Relaxed structures from a DFT study of vanadium (V, which isn't a vacancy) on In's site in In2O3 (Ia-3)

They can include metastable forms and reference structures, such as a clean host or a free molecule. Learned potentials proposed many of the starting structures, and made any amorphous part.

A periodic cell (In31O48V, charge +2), relaxed in r2SCAN:
80
Lattice="0 0 -10.1568 0 10.1568 0 10.1568 0 0" pbc="T T T"
In 7.612 2.182 -10.153
V 0.018 0.036 -10.132
In 2.547 2.895 -10.116
O 8.874 8.928 -9.396
O 3.692 1.358 -9.204
O 6.523 3.739 -9.188
O 1.411 6.496 -9.194
O 9.416 1.285 -8.94
O 1.215 9.418 -8.876
O 0.955 3.69 -8.8
O 8.807 6.109 -8.757
O 6.048 6.536 -8.834
O 4.023 8.752 -8.816
O 6.498 0.966 -8.749
O 3.735 4.127 -8.721
In 5.096 2.565 -7.952
In 0.007 7.619 -7.982
In 2.892 0.041 -7.615
In 2.204 5.099 -7.594
In 7.275 5.105 -7.62
In 7.968 10.124 -7.631
In 0.041 2.549 -7.261
In 5.048 7.616 -7.283
O 1.356 0.957 -6.468
O 8.829 4.111 -6.531
O 3.731 6.059 -6.492
O 9.188 8.739 -6.496
O 6.411 9.182 -6.528
O 4.124 1.437 -6.424
O 6.058 3.667 -6.426
O 0.968 6.525 -6.422
O 8.751 1.345 -6.135
O 6.489 6.423 -6.062
O 3.624 8.831 -6.051
O 1.437 3.737 -6.03
In 2.563 2.205 -5.06
In 7.615 2.877 -5.108
In 5.078 5.079 -5.08
In 10.154 5.084 -5.078
In 2.537 7.276 -5.057
In 7.59 7.949 -5.096
In 5.077 10.154 -5.078
In 10.153 10.154 -5.086
O 6.532 1.324 -4.111
O 3.666 3.732 -4.099
O 8.72 6.426 -4.122
O 1.398 8.807 -4.056
O 0.964 1.408 -3.659
O 9.182 3.631 -3.745
O 6.422 4.096 -3.669
O 4.096 6.49 -3.736
O 6.034 8.721 -3.736
O 8.799 9.203 -3.697
O 3.735 0.969 -3.634
O 1.324 6.048 -3.624
In 5.102 2.538 -2.883
In 10.118 7.623 -2.881
In 7.948 5.063 -2.567
In 2.877 5.051 -2.543
In 7.272 10.116 -2.539
In 2.177 10.155 -2.543
In 10.127 2.529 -2.189
In 5.063 7.591 -2.21
O 6.111 1.4 -1.352
O 1.345 4.024 -1.405
O 6.423 6.035 -1.437
O 9.201 6.459 -1.358
O 3.67 9.191 -1.422
O 8.931 0.757 -1.284
O 4.11 3.626 -1.327
O 0.776 8.87 -1.238
O 8.74 3.66 -0.969
O 3.629 6.414 -0.977
O 6.464 8.8 -0.957
O 1.279 1.218 -0.734
In 5.079 5.082 -0.003
In 10.155 5.075 -0.003
In 7.622 7.274 -0.042
In 2.522 7.974 -0.037
In 5.074 10.153 -0.005

A periodic cell (In31O48V, atomic moments summing to 1.8 μB), relaxed in r2SCAN:
80
Lattice="0 0 -10.1568 0 10.1568 0 10.1568 0 0" pbc="T T T"
In 2.521 2.86 -10.151
In 7.644 2.165 -10.133
O 8.801 8.87 -9.288
O 3.672 1.346 -9.194
O 6.514 3.735 -9.188
O 1.424 6.447 -9.197
O 9.263 1.361 -8.855
O 0.962 3.675 -8.812
O 6.05 6.516 -8.825
O 4.078 8.736 -8.822
O 1.293 9.287 -8.815
O 6.438 0.962 -8.73
O 3.731 4.109 -8.733
O 8.819 6.08 -8.74
In 5.087 2.541 -7.964
In 0.021 7.651 -7.997
In 7.993 10.141 -7.65
In 2.86 0.006 -7.638
In 2.194 5.089 -7.617
In 7.28 5.089 -7.626
In 0.001 2.523 -7.295
In 5.068 7.624 -7.286
O 1.345 0.965 -6.484
O 8.819 4.108 -6.516
O 3.737 6.051 -6.505
O 9.195 8.73 -6.451
O 6.426 9.186 -6.518
O 4.106 1.425 -6.426
O 6.049 3.656 -6.421
O 0.969 6.516 -6.428
O 8.735 1.337 -6.07
O 1.424 3.733 -6.05
O 6.5 6.42 -6.055
O 3.643 8.822 -6.054
In 5.077 0 -5.081
In 10.155 -0.001 -5.081
In 2.538 2.196 -5.069
In 7.621 2.875 -5.088
In 5.077 5.078 -5.081
In 10.155 5.078 -5.081
In 2.533 7.281 -5.074
In 7.617 7.96 -5.092
O 6.511 1.334 -4.108
O 3.654 3.736 -4.107
O 8.73 6.422 -4.112
O 1.419 8.819 -4.092
O 0.96 1.425 -3.709
O 9.185 3.64 -3.734
O 6.416 4.105 -3.657
O 4.104 6.501 -3.741
O 6.049 8.73 -3.736
O 8.81 9.191 -3.677
O 3.728 0.97 -3.644
O 1.335 6.047 -3.647
In 5.086 2.531 -2.875
In 10.154 7.633 -2.867
In 2.163 0.015 -2.511
In 2.874 5.068 -2.536
In 7.96 5.067 -2.545
In 7.293 10.151 -2.524
In 10.132 2.506 -2.166
In 5.068 7.614 -2.198
O 1.335 4.075 -1.423
O 6.424 6.047 -1.429
O 3.717 9.194 -1.431
O 8.861 0.872 -1.349
O 6.076 1.42 -1.339
O 4.104 3.64 -1.336
O 9.192 6.482 -1.35
O 0.893 8.794 -1.308
O 8.73 3.71 -0.965
O 3.641 6.421 -0.974
O 6.483 8.81 -0.968
O 1.352 1.285 -0.871
V 0.001 0.001 -0.001
In 5.077 0 -0.003
In 5.078 5.078 -0.003
In 10.155 5.078 -0.003
In 7.633 7.295 -0.01
In 2.51 7.991 -0.028

A periodic cell (In31O48V, charge +1, atomic moments summing to 0.9 μB), relaxed in r2SCAN:
80
Lattice="0 0 -10.1568 0 10.1568 0 10.1568 0 0" pbc="T T T"
V 0.015 0.015 -10.153
In 7.638 2.17 -10.141
In 2.531 2.876 -10.127
O 8.869 8.921 -9.372
O 3.678 1.352 -9.203
O 6.522 3.735 -9.189
O 1.425 6.455 -9.195
O 9.341 1.319 -8.902
O 0.959 3.68 -8.807
O 6.055 6.528 -8.833
O 4.059 8.743 -8.817
O 1.266 9.333 -8.844
O 6.465 0.961 -8.735
O 3.737 4.116 -8.727
O 8.816 6.112 -8.747
In 5.093 2.551 -7.958
In 0.032 7.637 -7.992
In 2.874 0.022 -7.628
In 2.202 5.089 -7.606
In 7.28 5.099 -7.626
In 7.987 10.141 -7.642
In 0.025 2.527 -7.283
In 5.062 7.619 -7.283
O 1.353 0.958 -6.467
O 8.827 4.107 -6.532
O 3.736 6.053 -6.498
O 9.193 8.736 -6.484
O 6.424 9.186 -6.526
O 4.115 1.429 -6.425
O 6.055 3.663 -6.426
O 0.972 6.52 -6.423
O 8.744 1.342 -6.099
O 6.496 6.421 -6.059
O 3.635 8.825 -6.053
O 1.429 3.731 -6.041
In 2.551 2.198 -5.061
In 7.616 2.878 -5.102
In 5.078 5.077 -5.081
In 10.155 5.08 -5.083
In 2.538 7.274 -5.063
In 7.605 7.956 -5.097
In 5.079 10.155 -5.081
In 10.155 10.154 -5.082
O 6.522 1.33 -4.109
O 3.662 3.732 -4.103
O 8.727 6.425 -4.12
O 1.411 8.809 -4.072
O 0.965 1.413 -3.669
O 9.181 3.635 -3.745
O 6.42 4.101 -3.664
O 4.101 6.492 -3.737
O 6.043 8.726 -3.736
O 8.804 9.198 -3.691
O 3.731 0.967 -3.637
O 1.329 6.046 -3.631
In 5.095 2.534 -2.878
In 10.133 7.629 -2.875
In 7.953 5.068 -2.558
In 2.876 5.055 -2.538
In 7.285 10.135 -2.53
In 2.172 10.154 -2.527
In 10.113 2.518 -2.179
In 5.066 7.604 -2.205
O 1.341 4.028 -1.417
O 6.422 6.043 -1.434
O 9.201 6.471 -1.356
O 3.698 9.194 -1.427
O 8.888 0.837 -1.319
O 6.093 1.412 -1.344
O 4.103 3.63 -1.329
O 0.833 8.829 -1.265
O 8.73 3.701 -0.969
O 3.634 6.419 -0.974
O 6.479 8.805 -0.959
O 1.288 1.221 -0.771
In -0.001 5.075 -0.003
In 5.08 5.079 -0.003
In 7.634 7.284 -0.033
In 2.517 7.984 -0.025
In 5.079 10.155 -0.002

A periodic cell (In31O48V, charge +2), relaxed in r2SCAN:
80
Lattice="0 0 -10.1568 0 10.1568 0 10.1568 0 0" pbc="T T T"
In 2.502 2.885 -10.142
In 5.1 10.115 -10.134
O 6.489 3.718 -9.167
O 1.425 6.491 -9.167
O 8.809 8.814 -9.18
O 3.416 1.14 -8.928
O 9.188 1.415 -8.823
O 0.962 3.691 -8.819
O 6.036 6.5 -8.849
O 4.049 8.799 -8.769
O 6.382 0.97 -8.726
O 3.732 4.023 -8.721
O 8.807 6.044 -8.735
O 1.489 9.319 -8.579
In 5.093 2.532 -7.903
In 10.131 7.582 -7.929
V 2.795 -0.001 -7.619
In 7.965 0 -7.62
In 2.205 5.078 -7.62
In 7.267 5.077 -7.62
In 10.132 2.573 -7.31
In 5.092 7.624 -7.338
O 1.489 0.839 -6.66
O 4.048 1.356 -6.474
O 8.807 4.111 -6.504
O 3.732 6.132 -6.518
O 6.381 9.185 -6.514
O 6.035 3.655 -6.39
O 0.961 6.464 -6.421
O 9.187 8.74 -6.416
O 3.414 9.015 -6.312
O 8.809 1.341 -6.059
O 1.426 3.664 -6.072
O 6.489 6.437 -6.072
In 5.1 0.041 -5.106
In 2.583 2.208 -5.067
In 7.637 2.888 -5.073
In 5.092 5.114 -5.064
In 10.154 5.058 -5.07
In 2.501 7.272 -5.099
In 7.609 7.949 -5.068
In 10.155 10.135 -5.06
O 6.523 1.349 -4.118
O 3.67 3.757 -4.109
O 8.734 6.416 -4.113
O 1.453 8.817 -4.112
O 0.998 1.412 -3.786
O 4.086 6.548 -3.765
O 6.017 8.749 -3.765
O 3.76 0.961 -3.679
O 9.198 3.645 -3.741
O 6.424 4.116 -3.651
O 1.335 6.044 -3.66
O 8.819 9.174 -3.644
In 5.097 2.549 -2.878
In 0.007 7.611 -2.871
In 2.228 -0.001 -2.542
In 2.873 5.078 -2.542
In 7.968 5.077 -2.542
In 7.27 10.156 -2.541
In 0.006 2.544 -2.213
In 5.097 7.606 -2.205
O 8.818 0.98 -1.439
O 1.335 4.111 -1.424
O 6.424 6.04 -1.433
O 3.76 9.195 -1.404
O 6.017 1.405 -1.318
O 4.086 3.608 -1.319
O 9.198 6.512 -1.343
O 0.998 8.743 -1.297
O 1.454 1.339 -0.971
O 8.735 3.739 -0.97
O 3.671 6.398 -0.974
O 6.524 8.806 -0.964
In 10.154 0.02 -0.024
In 7.61 2.207 -0.015
In 5.093 5.042 -0.019
In 10.154 5.097 -0.013
In 7.636 7.267 -0.01
In 2.584 7.947 -0.016

A periodic cell (In31O48V, atomic moments summing to 1.8 μB), relaxed in r2SCAN:
80
Lattice="0 0 -10.1568 0 10.1568 0 10.1568 0 0" pbc="T T T"
In 0.028 0.011 -10.14
In 5.063 -0.001 -10.135
In 2.535 2.858 -10.132
In 2.557 7.982 -10.133
O 6.491 3.731 -9.183
O 1.427 6.435 -9.185
O 8.761 8.821 -9.188
O 3.566 1.26 -9.082
O 9.19 1.427 -8.818
O 0.965 3.66 -8.818
O 6.039 6.507 -8.827
O 4.087 8.781 -8.789
O 6.415 0.973 -8.731
O 3.735 4.086 -8.726
O 8.815 6.055 -8.731
O 1.411 9.238 -8.677
In 0.021 7.632 -7.962
In 5.062 2.516 -7.942
In 2.195 5.078 -7.62
In 7.27 5.076 -7.62
V 2.87 10.152 -7.615
In 7.962 10.156 -7.62
In 0.022 2.523 -7.277
In 5.064 7.637 -7.3
O 1.411 0.918 -6.561
O 4.085 1.374 -6.451
O 8.815 4.1 -6.51
O 3.735 6.073 -6.514
O 6.413 9.182 -6.508
O 6.037 3.647 -6.414
O 0.965 6.495 -6.422
O 9.187 8.728 -6.422
O 3.56 8.898 -6.162
O 8.761 1.334 -6.052
O 1.428 3.721 -6.054
O 6.492 6.423 -6.057
In 5.065 0.001 -5.104
In 2.556 2.173 -5.105
In 7.621 2.875 -5.084
In 5.075 5.085 -5.079
In 10.155 5.072 -5.081
In 2.534 7.296 -5.107
In 7.614 7.958 -5.079
In 0.027 10.144 -5.1
O 6.506 1.337 -4.116
O 3.649 3.738 -4.115
O 8.727 6.416 -4.112
O 1.435 8.811 -4.102
O 0.976 1.419 -3.759
O 4.097 6.523 -3.754
O 6.031 8.735 -3.751
O 3.743 0.964 -3.659
O 9.186 3.649 -3.742
O 6.414 4.109 -3.653
O 1.336 6.049 -3.661
O 8.82 9.186 -3.659
In 5.076 2.537 -2.885
In 0.003 7.619 -2.876
In 2.204 0 -2.541
In 7.275 -0.001 -2.541
In 2.871 5.078 -2.542
In 7.958 5.078 -2.542
In 0.003 2.536 -2.207
In 5.075 7.62 -2.197
O 8.821 0.969 -1.424
O 1.337 4.105 -1.421
O 6.415 6.047 -1.431
O 3.743 9.191 -1.424
O 6.033 1.42 -1.333
O 4.097 3.634 -1.33
O 9.187 6.507 -1.342
O 0.976 8.736 -1.323
O 1.435 1.344 -0.98
O 8.727 3.74 -0.972
O 3.65 6.418 -0.969
O 6.506 8.818 -0.965
In 7.615 2.198 -0.004
In -0.001 5.083 -0.003
In 5.075 5.07 -0.005
In 7.622 7.279 0

A periodic cell (In31O48V, charge +1, atomic moments summing to 0.9 μB), relaxed in r2SCAN:
80
Lattice="0 0 -10.1568 0 10.1568 0 10.1568 0 0" pbc="T T T"
In 0.023 0.017 -10.15
In 2.51 2.87 -10.133
In 2.569 7.97 -10.145
In 5.081 10.139 -10.134
O 6.49 3.723 -9.175
O 1.427 6.456 -9.178
O 8.786 8.818 -9.186
O 3.448 1.183 -8.991
O 9.188 1.421 -8.816
O 0.961 3.674 -8.815
O 6.035 6.502 -8.839
O 4.077 8.81 -8.763
O 6.395 0.973 -8.729
O 3.734 4.045 -8.723
O 8.812 6.055 -8.731
O 1.469 9.278 -8.642
In 0.011 7.618 -7.952
In 5.082 2.524 -7.921
In 7.965 -0.001 -7.62
In 2.199 5.078 -7.62
In 7.273 5.078 -7.62
V 2.849 10.155 -7.62
In 0.012 2.536 -7.287
In 5.081 7.631 -7.32
O 1.466 0.882 -6.594
O 4.08 1.347 -6.477
O 8.812 4.101 -6.509
O 3.735 6.11 -6.517
O 6.394 9.182 -6.511
O 6.035 3.654 -6.401
O 0.961 6.482 -6.425
O 9.188 8.734 -6.424
O 3.447 8.972 -6.252
O 8.785 1.336 -6.054
O 1.429 3.7 -6.061
O 6.49 6.433 -6.065
In 5.082 0.018 -5.106
In 2.57 2.183 -5.097
In 7.631 2.882 -5.079
In 5.083 5.102 -5.071
In 10.154 5.065 -5.079
In 2.51 7.285 -5.106
In 7.616 7.956 -5.076
In 0.024 10.138 -5.09
O 6.512 1.344 -4.118
O 3.66 3.743 -4.115
O 8.732 6.418 -4.113
O 1.445 8.813 -4.103
O 0.987 1.415 -3.771
O 4.087 6.538 -3.76
O 6.021 8.741 -3.759
O 3.751 0.957 -3.675
O 9.191 3.648 -3.74
O 6.419 4.112 -3.653
O 1.335 6.046 -3.663
O 8.82 9.184 -3.657
In 5.084 2.541 -2.885
In 0.004 7.617 -2.873
In 2.212 -0.001 -2.542
In 7.274 -0.001 -2.542
In 2.869 5.077 -2.542
In 7.964 5.077 -2.541
In 0.004 2.539 -2.21
In 5.083 7.614 -2.198
O 8.82 0.972 -1.426
O 1.335 4.108 -1.42
O 6.419 6.043 -1.431
O 3.751 9.198 -1.408
O 6.021 1.413 -1.324
O 4.086 3.617 -1.323
O 9.191 6.508 -1.343
O 0.986 8.74 -1.311
O 1.444 1.342 -0.979
O 8.732 3.738 -0.97
O 3.66 6.411 -0.968
O 6.512 8.811 -0.965
In 7.615 2.2 -0.008
In 5.083 5.053 -0.013
In 10.153 5.09 -0.005
In 7.63 7.273 -0.005

A periodic cell (In63O96V, charge +2), relaxed in r2SCAN:
160
Lattice="-10.1568 -10.1568 0 -10.1568 0 -10.1568 0 -10.1568 -10.1568" pbc="T T T"
O -11.499 -11.504 -19.339
O -14.269 -13.825 -18.977
O -16.582 -16.312 -18.886
In -13.042 -15.242 -17.768
In -12.338 -10.157 -17.775
In -10.182 -7.586 -17.461
In -15.235 -12.698 -17.436
O -8.67 -9.309 -16.818
O -16.573 -14.288 -16.671
O -13.874 -11.127 -16.662
O -16.264 -18.951 -16.621
O -14.27 -16.671 -16.551
O -11.099 -11.57 -16.573
O -18.902 -16.654 -16.222
O -13.808 -13.893 -16.207
O -11.5 -8.809 -16.211
In -15.219 -20.271 -15.255
In -12.681 -17.429 -15.228
In -15.223 -15.223 -15.223
In -17.776 -13.044 -15.237
In -12.693 -12.358 -15.23
In -10.154 -10.173 -15.222
In -7.58 -7.952 -15.227
In -10.157 -5.087 -15.228
O -13.806 -18.965 -14.269
O -16.648 -16.575 -14.266
O -11.573 -13.893 -14.269
O -8.699 -11.487 -14.291
O -13.794 -8.813 -14.264
O -9.166 -8.738 -13.955
O -11.118 -16.662 -13.894
O -16.207 -13.809 -13.893
O -14.258 -11.578 -13.893
O -11.123 -6.511 -13.898
O -13.885 -16.201 -13.806
O -18.975 -14.271 -13.811
O -8.815 -14.259 -13.813
O -11.485 -11.126 -13.809
O -6.408 -9.198 -13.834
In -15.218 -17.765 -13.031
In -10.152 -12.699 -13.037
In -17.434 -15.236 -12.696
In -12.343 -15.235 -12.696
In -13.04 -10.158 -12.692
In -7.946 -10.156 -12.692
In -2.882 -10.156 -12.698
In -12.355 -5.079 -12.696
In -10.151 -17.77 -12.356
In -15.218 -12.706 -12.361
In -5.078 -12.696 -12.352
In -10.154 -7.616 -12.366
O -11.485 -19.343 -11.584
O -8.815 -16.209 -11.579
O -13.884 -14.269 -11.586
O -16.564 -11.115 -11.56
O -6.412 -11.128 -11.58
O -11.505 -9.178 -11.59
O -8.819 -6.042 -11.58
O -11.118 -13.809 -11.499
O -9.18 -11.575 -11.509
O -14.304 -8.747 -11.47
O -4.103 -8.735 -11.498
O -6.051 -6.507 -11.499
O -11.123 -3.647 -11.493
O -19.322 -11.574 -11.438
O -11.574 -16.577 -11.123
O -16.648 -13.897 -11.126
O -6.499 -13.915 -11.128
O -13.808 -11.505 -11.121
O -3.637 -11.5 -11.127
O -8.736 -8.809 -11.149
O -11.584 -6.416 -11.128
In -15.222 -15.249 -10.17
In -10.154 -15.223 -10.163
In -12.68 -13.041 -10.165
In -17.734 -12.361 -10.166
In -7.614 -12.357 -10.156
In -10.162 -10.155 -10.162
In -5.072 -10.156 -10.151
In -12.706 -7.953 -10.165
In -2.536 -7.956 -10.163
In -7.62 -7.27 -10.154
In -15.233 -5.101 -10.159
In -10.157 -5.069 -10.163
In -12.692 -2.884 -10.157
In -7.648 -17.438 -10.142
In -15.22 -10.197 -10.137
O -8.718 -13.902 -9.181
O -11.59 -11.49 -9.182
O -6.499 -8.808 -9.187
O -13.826 -6.438 -9.167
O -3.65 -6.421 -9.184
O -8.743 -3.659 -9.17
O -16.905 -9.025 -8.917
O -9.194 -16.653 -8.818
O -14.27 -13.799 -8.842
O -6.044 -11.58 -8.818
O -16.262 -11.52 -8.771
O -11.152 -8.729 -8.82
O -0.943 -8.744 -8.819
O -9.186 -6.475 -8.816
O -11.496 -14.264 -8.732
O -8.822 -11.126 -8.737
O -13.954 -9.186 -8.724
O -3.717 -9.187 -8.73
O -6.416 -6.027 -8.721
O -11.502 -4.112 -8.73
O -8.668 -0.847 -8.575
In -10.157 -12.697 -7.954
In -5.076 -7.616 -7.955
In -15.225 -7.628 -7.903
In -10.181 -2.57 -7.932
In -7.955 -15.251 -7.617
V -17.535 -10.157 -7.616
In -12.364 -10.157 -7.617
In -7.278 -10.157 -7.618
In -7.954 -5.062 -7.619
In -2.886 -5.07 -7.623
In -10.156 -7.617 -7.281
In -5.067 -2.529 -7.333
O -13.955 -11.127 -6.511
O -8.822 -9.188 -6.498
O -11.496 -6.05 -6.504
O -1.346 -6.045 -6.505
O -6.424 -4 -6.506
O -9.187 -13.837 -6.418
O -11.152 -11.586 -6.415
O -6.045 -8.735 -6.418
O -4.112 -6.487 -6.415
O -9.194 -3.66 -6.417
O -6.749 -1.132 -6.318
O -11.591 -8.824 -6.053
O -8.718 -6.411 -6.055
O -3.67 -3.718 -6.068
O -6.5 -11.506 -6.048
In -12.705 -12.361 -5.07
In -10.162 -10.159 -5.073
In -5.072 -10.158 -5.084
In -7.614 -7.957 -5.079
In -2.536 -7.272 -5.079
In -10.155 -5.09 -5.072
In -5.076 -5.055 -5.076
In -7.649 -2.876 -5.093
O -8.736 -11.504 -4.086
O -6.498 -6.399 -4.108
O -1.426 -3.741 -4.106
O -6.067 -3.61 -3.764
O -4.146 -1.408 -3.765
O -6.411 -9.185 -3.655
O -9.18 -8.737 -3.726
O -3.742 -6.043 -3.654
O -11.505 -11.135 -3.645
In -10.155 -12.697 -2.868
In -5.077 -7.617 -2.884
In -7.945 -10.157 -2.544
In -7.279 -5.078 -2.54
O -3.741 -4.113 -1.424
O -6.067 -6.547 -1.315
O -8.698 -8.825 -0.947
In -10.153 -10.139 -0.014

A periodic cell (In63O96V, charge +1, atomic moments summing to 0.9 μB), relaxed in r2SCAN:
160
Lattice="-10.1568 -10.1568 0 -10.1568 0 -10.1568 0 -10.1568 -10.1568" pbc="T T T"
O -11.521 -11.5 -19.343
O -14.268 -13.82 -18.976
O -16.579 -16.282 -18.886
In -13.039 -15.236 -17.77
In -12.336 -10.157 -17.774
In -15.233 -12.697 -17.433
In -10.144 -7.621 -17.441
O -16.575 -14.281 -16.669
O -13.878 -11.125 -16.662
O -8.69 -9.269 -16.748
O -16.23 -18.959 -16.625
O -14.272 -16.667 -16.56
O -11.104 -11.577 -16.578
O -18.895 -16.619 -16.213
O -13.81 -13.893 -16.204
O -11.522 -8.814 -16.207
In -7.592 -7.976 -15.253
In -12.69 -17.431 -15.229
In -15.23 -15.23 -15.226
In -17.777 -13.044 -15.236
In -12.688 -12.352 -15.234
In -15.23 -10.157 -15.237
In -10.128 -10.168 -15.248
In -10.159 -5.087 -15.234
O -13.812 -18.972 -14.271
O -16.657 -16.585 -14.273
O -11.579 -13.893 -14.266
O -8.709 -11.492 -14.271
O -13.798 -8.812 -14.262
O -11.122 -16.662 -13.894
O -16.208 -13.812 -13.891
O -14.261 -11.58 -13.892
O -9.175 -8.736 -13.93
O -11.126 -6.508 -13.896
O -13.891 -16.204 -13.806
O -18.977 -14.27 -13.811
O -8.818 -14.258 -13.816
O -11.484 -11.12 -13.819
O -6.412 -9.201 -13.828
In -15.23 -17.772 -13.038
In -10.156 -12.694 -13.038
In -17.435 -15.236 -12.696
In -12.349 -15.235 -12.696
In -13.038 -10.161 -12.694
In -7.954 -10.153 -12.692
In -2.881 -10.153 -12.696
In -12.354 -5.079 -12.696
In -10.156 -17.774 -12.354
In -15.23 -12.698 -12.354
In -5.08 -12.697 -12.352
In -10.155 -7.617 -12.364
O -11.484 -19.349 -11.573
O -8.817 -16.211 -11.577
O -13.89 -14.266 -11.586
O -16.569 -11.112 -11.565
O -6.416 -11.128 -11.579
O -11.506 -9.18 -11.586
O -8.82 -6.043 -11.58
O -11.122 -13.81 -11.498
O -19.331 -11.576 -11.462
O -9.186 -11.576 -11.501
O -14.297 -8.74 -11.477
O -4.105 -8.732 -11.498
O -6.052 -6.504 -11.5
O -11.126 -3.65 -11.495
O -11.579 -16.578 -11.125
O -16.658 -13.887 -11.119
O -6.502 -13.911 -11.128
O -13.812 -11.498 -11.119
O -3.642 -11.5 -11.129
O -8.738 -8.81 -11.137
O -11.584 -6.417 -11.127
In -15.23 -15.241 -10.166
In -10.157 -15.231 -10.16
In -12.689 -13.039 -10.163
In -7.617 -12.356 -10.156
In -10.164 -10.154 -10.158
In -5.073 -10.157 -10.154
In -12.705 -7.954 -10.163
In -2.532 -7.961 -10.158
In -7.621 -7.269 -10.153
In -15.235 -5.096 -10.159
In -10.159 -5.071 -10.157
In -12.689 -2.882 -10.154
In -7.64 -17.451 -10.135
In -17.749 -12.339 -10.141
In -15.237 -10.174 -10.136
In -20.284 -10.144 -10.145
O -8.723 -13.901 -9.183
O -11.59 -11.492 -9.183
O -6.5 -8.81 -9.188
O -13.823 -6.431 -9.173
O -3.652 -6.42 -9.187
O -8.738 -3.694 -9.178
O -16.87 -8.977 -8.984
O -9.193 -16.658 -8.816
O -14.272 -13.802 -8.833
O -6.045 -11.582 -8.817
O -16.231 -11.51 -8.768
O -11.148 -8.729 -8.817
O -0.947 -8.738 -8.814
O -9.189 -6.486 -8.815
O -11.498 -14.264 -8.732
O -8.821 -11.126 -8.734
O -13.937 -9.18 -8.728
O -3.722 -9.188 -8.73
O -6.418 -6.033 -8.722
O -11.497 -4.103 -8.726
O -8.688 -0.886 -8.644
In -10.159 -12.697 -7.957
In -5.075 -7.616 -7.958
In -10.145 -2.536 -7.952
In -15.234 -7.631 -7.919
In -7.96 -15.247 -7.616
V -17.471 -10.157 -7.619
In -12.366 -10.156 -7.617
In -7.276 -10.157 -7.618
In -7.959 -5.065 -7.619
In -2.882 -5.075 -7.62
In -10.159 -7.617 -7.278
In -5.077 -2.525 -7.317
O -13.937 -11.133 -6.507
O -8.821 -9.188 -6.501
O -11.499 -6.051 -6.503
O -1.34 -6.055 -6.509
O -6.422 -4.029 -6.506
O -9.19 -13.825 -6.419
O -11.148 -11.585 -6.417
O -6.045 -8.733 -6.418
O -4.112 -6.491 -6.415
O -9.194 -3.655 -6.419
O -6.716 -1.178 -6.254
O -11.592 -8.823 -6.051
O -8.724 -6.412 -6.052
O -3.667 -3.724 -6.062
O -6.5 -11.504 -6.046
In -12.705 -12.36 -5.072
In -10.164 -10.159 -5.076
In -15.236 -10.137 -5.1
In -7.617 -7.957 -5.078
In -2.533 -7.275 -5.082
In -10.157 -5.082 -5.075
In -5.078 -5.059 -5.076
In -7.641 -2.861 -5.1
O -8.738 -11.503 -4.098
O -6.501 -6.403 -4.108
O -1.427 -3.741 -4.107
O -6.066 -3.618 -3.76
O -4.141 -1.415 -3.759
O -6.415 -9.184 -3.655
O -9.187 -8.735 -3.734
O -3.741 -6.043 -3.654
O -11.507 -11.133 -3.649
In -10.156 -12.695 -2.87
In -5.078 -7.615 -2.884
In -7.954 -10.16 -2.545
In -7.285 -5.079 -2.54
O -3.741 -4.112 -1.424
O -6.066 -6.539 -1.32
O -8.709 -8.82 -0.966

A periodic cell (In31O48V, charge +2), relaxed in HSE06:
80
Lattice="0 0 -10.1568 0 10.1568 0 10.1568 0 0" pbc="T T T"
In 2.496 2.885 -10.138
In 5.118 10.086 -10.132
O 6.479 3.711 -9.164
O 1.416 6.497 -9.164
O 8.824 8.811 -9.175
O 3.391 1.114 -8.866
O 9.185 1.415 -8.825
O 0.955 3.706 -8.821
O 6.046 6.482 -8.847
O 4.09 8.747 -8.832
O 6.382 0.97 -8.726
O 3.721 4.007 -8.721
O 8.8 6.042 -8.741
O 1.513 9.304 -8.564
In 5.087 2.526 -7.888
In 10.12 7.564 -7.927
V 2.726 0 -7.62
In 7.973 -0.001 -7.62
In 2.205 5.078 -7.62
In 7.257 5.078 -7.62
In 5.087 7.629 -7.353
In 10.12 2.591 -7.313
O 1.514 0.852 -6.674
O 8.8 4.114 -6.499
O 3.721 6.149 -6.519
O 6.382 9.185 -6.514
O 4.09 1.407 -6.409
O 6.045 3.673 -6.393
O 0.956 6.449 -6.419
O 9.185 8.741 -6.415
O 3.391 9.041 -6.374
O 8.825 1.345 -6.065
O 1.416 3.658 -6.076
O 6.48 6.444 -6.076
In 5.119 0.069 -5.108
In 2.595 2.218 -5.064
In 7.634 2.895 -5.071
In 5.091 5.116 -5.064
In 10.152 5.058 -5.063
In 2.496 7.27 -5.102
In 7.603 7.948 -5.069
In 10.144 10.134 -5.045
O 6.539 1.358 -4.106
O 3.673 3.768 -4.096
O 8.731 6.417 -4.107
O 1.448 8.81 -4.111
O 1.006 1.404 -3.79
O 4.084 6.55 -3.773
O 6.022 8.762 -3.768
O 3.765 0.971 -3.667
O 9.197 3.646 -3.74
O 1.337 6.047 -3.662
O 6.421 4.113 -3.649
O 8.819 9.169 -3.643
In 5.096 2.549 -2.867
In 0.008 7.611 -2.869
In 2.236 -0.001 -2.542
In 7.273 -0.001 -2.542
In 2.876 5.078 -2.542
In 7.964 5.078 -2.541
In 0.007 2.544 -2.215
In 5.096 7.606 -2.216
O 8.819 0.987 -1.44
O 1.337 4.107 -1.421
O 6.422 6.042 -1.434
O 3.765 9.185 -1.417
O 6.022 1.393 -1.315
O 4.084 3.605 -1.311
O 9.197 6.51 -1.343
O 1.006 8.752 -1.293
O 1.448 1.345 -0.971
O 8.731 3.739 -0.976
O 3.673 6.388 -0.988
O 6.538 8.797 -0.977
In 10.144 0.021 -0.037
In 7.602 2.208 -0.014
In 5.091 5.039 -0.019
In 10.152 5.098 -0.02
In 7.634 7.261 -0.012
In 2.596 7.938 -0.019
